Relaxed structures: Ta2PdS6

Biaxial strain was applied to a sheet of Ta2PdS6 in its plane. Positive strain is tensile. Only the atoms relaxed in the strained cells.

A sheet of Ta2PdS6, +0.5% biaxial strain in its plane, relaxed in PBEsol (VASP):
9
Lattice="9.1943 -0.0082 0 -0.5714 3.1989 0 0 0 16.6345" pbc="T T F"
S 1.436 0.256 6.502
S 4.325 0.772 7.05
S 6.7 2.847 7.045
Ta 2.382 2.076 7.876
Pd 0 0 8.317
Ta 6.241 1.115 8.759
S 1.923 0.343 9.589
S 4.298 2.418 9.585
S 7.187 2.934 10.133

A sheet of Ta2PdS6, +0.5% biaxial strain in its plane, relaxed in PBE (CP2K):
9
Lattice="9.36 -0.0026 0 -0.5797 3.2454 0 0 0 16.6345" pbc="T T F"
S 1.487 0.266 6.497
S 4.386 0.783 7.035
S 6.812 2.891 7.046
Ta 2.445 2.111 7.874
Pd 0 0 8.317
Ta 6.335 1.132 8.76
S 1.969 0.352 9.588
S 4.394 2.459 9.6
S 7.294 2.977 10.137

A sheet of Ta2PdS6, +1% biaxial strain in its plane, relaxed in PBEsol (VASP):
9
Lattice="9.2401 -0.0082 0 -0.5742 3.2148 0 0 0 16.6345" pbc="T T F"
S 1.449 0.259 6.512
S 6.736 2.862 7.048
S 4.339 0.775 7.056
Ta 2.397 2.087 7.88
Pd 0 0 8.317
Ta 6.269 1.12 8.755
S 1.93 0.345 9.587
S 4.327 2.432 9.578
S 7.217 2.948 10.123

A sheet of Ta2PdS6, +1% biaxial strain in its plane, relaxed in PBE (CP2K):
9
Lattice="9.4066 -0.0026 0 -0.5826 3.2615 0 0 0 16.6345" pbc="T T F"
S 1.5 0.268 6.507
S 4.402 0.786 7.04
S 6.847 2.906 7.049
Ta 2.461 2.122 7.878
Pd 0 0 8.317
Ta 6.363 1.137 8.756
S 1.977 0.353 9.586
S 4.422 2.473 9.594
S 7.324 2.991 10.128

A sheet of Ta2PdS6, +1.5% biaxial strain in its plane, relaxed in PBEsol (VASP):
9
Lattice="9.2858 -0.0083 0 -0.5771 3.2307 0 0 0 16.6345" pbc="T T F"
S 1.463 0.261 6.522
S 4.353 0.778 7.062
S 6.772 2.877 7.05
Ta 2.412 2.098 7.884
Pd 0 0 8.317
Ta 6.297 1.125 8.75
S 1.937 0.346 9.584
S 4.356 2.445 9.572
S 7.245 2.961 10.113

A sheet of Ta2PdS6, +1.5% biaxial strain in its plane, relaxed in PBE (CP2K):
9
Lattice="9.4531 -0.0026 0 -0.5855 3.2777 0 0 0 16.6345" pbc="T T F"
S 1.514 0.27 6.516
S 4.417 0.789 7.046
S 6.882 2.92 7.051
Ta 2.476 2.133 7.882
Pd 0 0 8.317
Ta 6.392 1.142 8.753
S 1.985 0.355 9.584
S 4.451 2.486 9.588
S 7.354 3.005 10.119
